Relaxed structures: Hf3S4Se2

One point defect at a time was put into Hf3S4Se2: Se-on-S antisite (site 3 of 4); Se vacancy (site 1 of 2). The perfect cell has 36 atoms. Its lattice was held, and the atoms relaxed.

A neutral Se-on-S antisite (site 3 of 4) in Hf3S4Se2 (P3m1), 36-atom cell, relaxed in PBE+D3(BJ) (GPAW):
{"group": "P3m1", "cell": {"a": 7.285, "c": 17.568}, "sites": [["Hf", "1b", "1/3", "2/3", 0.0057], ["Hf", "1b", "1/3", "2/3", 0.3275], ["Hf", "1b", "1/3", "2/3", 0.6677], ["Hf", "3d", 0.3333, 0.1666, 0.0057], ["Hf", "3d", 0.3333, 0.1667, 0.3288], ["Hf", "3d", 0.3357, 0.1678, 0.6687], ["S", "1a", 0, 0, 0.2483], ["S", "1a", 0, 0, 0.9237], ["S", "1c", "2/3", "1/3", 0.0875], ["S", "3d", 0.0001, 0.5, 0.9237], ["S", "3d", 0.1667, 0.3333, 0.0876], ["S", "3d", 0.5, 0, 0.5875], ["S", "3d", 0.5005, 0.001, 0.2478], ["Se", "1a", 0, 0, 0.5774], ["Se", "1c", "2/3", "1/3", 0.4223], ["Se", "1c", "2/3", "1/3", 0.7621], ["Se", "3d", 0.1664, 0.3329, 0.7612], ["Se", "3d", 0.1674, 0.3349, 0.4216]]}

A neutral Se vacancy (site 1 of 2) in Hf3S4Se2 (P3m1), 36-atom cell, spin-polarized, relaxed in PBE+D3(BJ) (GPAW):
{"group": "P3m1", "cell": {"a": 7.285, "c": 17.568}, "sites": [["Hf", "1a", 0, 0, 0.0056], ["Hf", "1a", 0, 0, 0.3309], ["Hf", "1a", 0, 0, 0.6659], ["Hf", "3d", 0.0001, 0.5001, 0.6668], ["Hf", "3d", 0.0001, 0.5001, 0.0054], ["Hf", "3d", 0.5037, 0.0073, 0.3279], ["S", "1b", "1/3", "2/3", 0.0875], ["S", "1c", "2/3", "1/3", 0.2468], ["S", "1c", "2/3", "1/3", 0.5861], ["S", "1c", "2/3", "1/3", 0.9234], ["S", "3d", 0.1665, 0.3331, 0.9234], ["S", "3d", 0.1673, 0.3346, 0.5853], ["S", "3d", 0.1676, 0.3351, 0.2505], ["S", "3d", 0.3335, 0.1668, 0.0877], ["Se", "1b", "1/3", "2/3", 0.7601], ["Se", "3d", 0.3324, 0.1662, 0.7596], ["Se", "3d", 0.3366, 0.1683, 0.4237]]}
